Relaxed structures: TiC

In TiC, one Ti atom in 27 was replaced by Mg or Nb. All runs used one cell of 54 atoms, in which the atoms and the lattice relaxed.

TiC (Fm-3m), relaxed in r2SCAN+SOC:
{"group": "Fm-3m", "cell": {"a": 4.328}, "sites": [["C", "4b", 0, 0, 0.5], ["Ti", "4a", 0, 0, 0]]}

TiC (Fm-3m), relaxed in HSE06:
{"group": "Fm-3m", "cell": {"a": 4.305}, "sites": [["C", "4b", 0, 0, 0.5], ["Ti", "4a", 0, 0, 0]]}

TiC (Fm-3m), relaxed in HSEsol:
{"group": "Fm-3m", "cell": {"a": 4.279}, "sites": [["C", "4b", 0, 0, 0.5], ["Ti", "4a", 0, 0, 0]]}

Mg substituting for Ti in TiC (Fm-3m), 1 in 27, relaxed in r2SCAN:
{"group": "Fm-3m", "cell": {"a": 13.005}, "sites": [["C", "4b", 0, 0, 0.5], ["C", "24e", 0, 0, 0.172], ["C", "32f", 0.1665, 0.1665, 0.1665], ["C", "48i", 0, 0.1667, 0.3333], ["Mg", "4a", 0, 0, 0], ["Ti", "24e", 0, 0, 0.3331], ["Ti", "32f", 0.1666, 0.1666, 0.3334], ["Ti", "48h", 0, 0.1662, 0.1662]]}

Mg substituting for Ti in TiC (Fm-3m), 1 in 27, relaxed in PBEsol:
{"group": "Fm-3m", "cell": {"a": 12.902}, "sites": [["C", "4b", 0, 0, 0.5], ["C", "24e", 0, 0, 0.172], ["C", "32f", 0.1665, 0.1665, 0.1665], ["C", "48i", 0, 0.1667, 0.3333], ["Mg", "4a", 0, 0, 0], ["Ti", "24e", 0, 0, 0.3333], ["Ti", "32f", 0.1666, 0.1666, 0.3334], ["Ti", "48h", 0, 0.1663, 0.1663]]}

Mg substituting for Ti in TiC (Fm-3m), 1 in 27, relaxed in r2SCAN+SOC:
{"group": "Fm-3m", "cell": {"a": 13.004}, "sites": [["C", "4b", 0, 0, 0.5], ["C", "24e", 0, 0, 0.172], ["C", "32f", 0.1665, 0.1665, 0.1665], ["C", "48i", 0, 0.1667, 0.3333], ["Mg", "4a", 0, 0, 0], ["Ti", "24e", 0, 0, 0.3331], ["Ti", "32f", 0.1666, 0.1666, 0.3334], ["Ti", "48h", 0, 0.1662, 0.1662]]}

Mg substituting for Ti in TiC (Fm-3m), 1 in 27, relaxed in HSE06:
{"group": "Fm-3m", "cell": {"a": 12.94}, "sites": [["C", "4b", 0, 0, 0.5], ["C", "24e", 0, 0, 0.1723], ["C", "32f", 0.1665, 0.1665, 0.1665], ["C", "48i", 0, 0.1667, 0.3333], ["Mg", "4a", 0, 0, 0], ["Ti", "24e", 0, 0, 0.3331], ["Ti", "32f", 0.1666, 0.1666, 0.3334], ["Ti", "48h", 0, 0.1662, 0.1662]]}

Nb substituting for Ti in TiC (Fm-3m), 1 in 27, relaxed in r2SCAN:
{"group": "Fm-3m", "cell": {"a": 13.003}, "sites": [["C", "4b", 0, 0, 0.5], ["C", "24e", 0, 0, 0.1682], ["C", "32f", 0.1668, 0.1668, 0.1668], ["C", "48i", 0, 0.1667, 0.3333], ["Nb", "4a", 0, 0, 0], ["Ti", "24e", 0, 0, 0.3337], ["Ti", "32f", 0.1668, 0.1668, 0.3332], ["Ti", "48h", 0, 0.1674, 0.1674]]}

Nb substituting for Ti in TiC (Fm-3m), 1 in 27, relaxed in PBEsol:
{"group": "Fm-3m", "cell": {"a": 12.9}, "sites": [["C", "4b", 0, 0, 0.5], ["C", "24e", 0, 0, 0.1684], ["C", "32f", 0.1668, 0.1668, 0.1668], ["C", "48i", 0, 0.1666, 0.3334], ["Nb", "4a", 0, 0, 0], ["Ti", "24e", 0, 0, 0.3337], ["Ti", "32f", 0.1667, 0.1667, 0.3333], ["Ti", "48h", 0, 0.1673, 0.1673]]}

Nb substituting for Ti in TiC (Fm-3m), 1 in 27, relaxed in r2SCAN+SOC:
{"group": "Fm-3m", "cell": {"a": 13.003}, "sites": [["C", "4b", 0, 0, 0.5], ["C", "24e", 0, 0, 0.1682], ["C", "32f", 0.1668, 0.1668, 0.1668], ["C", "48i", 0, 0.1667, 0.3333], ["Nb", "4a", 0, 0, 0], ["Ti", "24e", 0, 0, 0.3337], ["Ti", "32f", 0.1668, 0.1668, 0.3332], ["Ti", "48h", 0, 0.1674, 0.1674]]}

Nb substituting for Ti in TiC (Fm-3m), 1 in 27, relaxed in HSE06:
{"group": "Fm-3m", "cell": {"a": 12.934}, "sites": [["C", "4b", 0, 0, 0.5], ["C", "24e", 0, 0, 0.1682], ["C", "32f", 0.1668, 0.1668, 0.1668], ["C", "48i", 0, 0.1666, 0.3333], ["Nb", "4a", 0, 0, 0], ["Ti", "24e", 0, 0, 0.3337], ["Ti", "32f", 0.1668, 0.1668, 0.3332], ["Ti", "48h", 0, 0.1674, 0.1674]]}

Nb substituting for Ti in TiC (Fm-3m), 1 in 27, relaxed in HSEsol:
{"group": "Fm-3m", "cell": {"a": 12.857}, "sites": [["C", "4b", 0, 0, 0.5], ["C", "24e", 0, 0, 0.1683], ["C", "32f", 0.1667, 0.1667, 0.1667], ["C", "48i", 0, 0.1666, 0.3334], ["Nb", "4a", 0, 0, 0], ["Ti", "24e", 0, 0, 0.3337], ["Ti", "32f", 0.1668, 0.1668, 0.3332], ["Ti", "48h", 0, 0.1674, 0.1674]]}
